Relaxed structures: ZrSe2

One point defect at a time was put into ZrSe2: Se vacancy (3-fold site); Zr vacancy. The perfect cell has 24 atoms. Its lattice was held, and the atoms relaxed.

A neutral Se vacancy (3-fold site) in ZrSe2 (Pca21), 24-atom cell, relaxed in PBEsol (VASP):
23
Lattice="0 6.3355 6.381 0 -6.3355 6.381 6.674 -6.3355 0" pbc="T T T"
Se 0.774 -0.504 0.773
Zr 2.932 -1.768 1.474
Zr 6.203 -4.553 1.637
Se 1.796 -3.658 3.095
Se 4.994 -2.603 3.155
Se 5.707 -5.871 4.025
Se 2.524 -0.5 4.007
Zr 0.388 -1.837 4.642
Zr 3.791 -4.365 4.874
Se 1.509 -3.774 6.232
Se 5.017 -9.057 6.338
Se 1.662 2.713 6.284
Se 5.169 -2.711 6.363
Se 4.109 -5.753 7.241
Se 0.767 -0.572 7.162
Se 4.079 0.494 7.215
Zr 2.917 -1.946 7.597
Zr 6.324 -4.593 7.974
Se 1.751 -3.449 9.504
Se 4.919 -2.694 9.494
Se 6.043 -5.772 10.448
Zr 3.787 -4.572 11.132
Zr 0.342 -1.796 11.112

A neutral Zr vacancy in ZrSe2 (Pca21), 24-atom cell, relaxed in PBEsol (VASP):
23
Lattice="0 6.3355 6.381 0 -6.3355 6.381 6.674 -6.3355 0" pbc="T T T"
Se 0.637 -0.443 1.008
Zr 2.826 -1.758 1.491
Zr 6.303 -4.433 1.655
Se 1.552 -3.581 3.136
Se 4.812 -2.686 3.116
Se 2.601 -0.504 3.971
Se 5.933 -5.715 4.105
Zr 3.653 -4.524 4.73
Zr 0.439 -1.701 4.73
Se 4.982 -9.025 6.252
Se 1.597 -3.663 6.312
Se 5.048 -2.697 6.331
Se 2.081 2.238 6.489
Se 3.99 0.624 7.076
Se 3.993 -5.786 7.229
Se 0.734 -0.669 7.254
Zr 6.218 -4.643 7.862
Zr 2.927 -1.93 7.949
Se 5.12 -2.588 9.416
Se 1.644 -3.574 9.659
Se 5.981 -5.883 10.226
Se 2.702 -0.432 10.244
Zr 3.887 -4.53 10.845
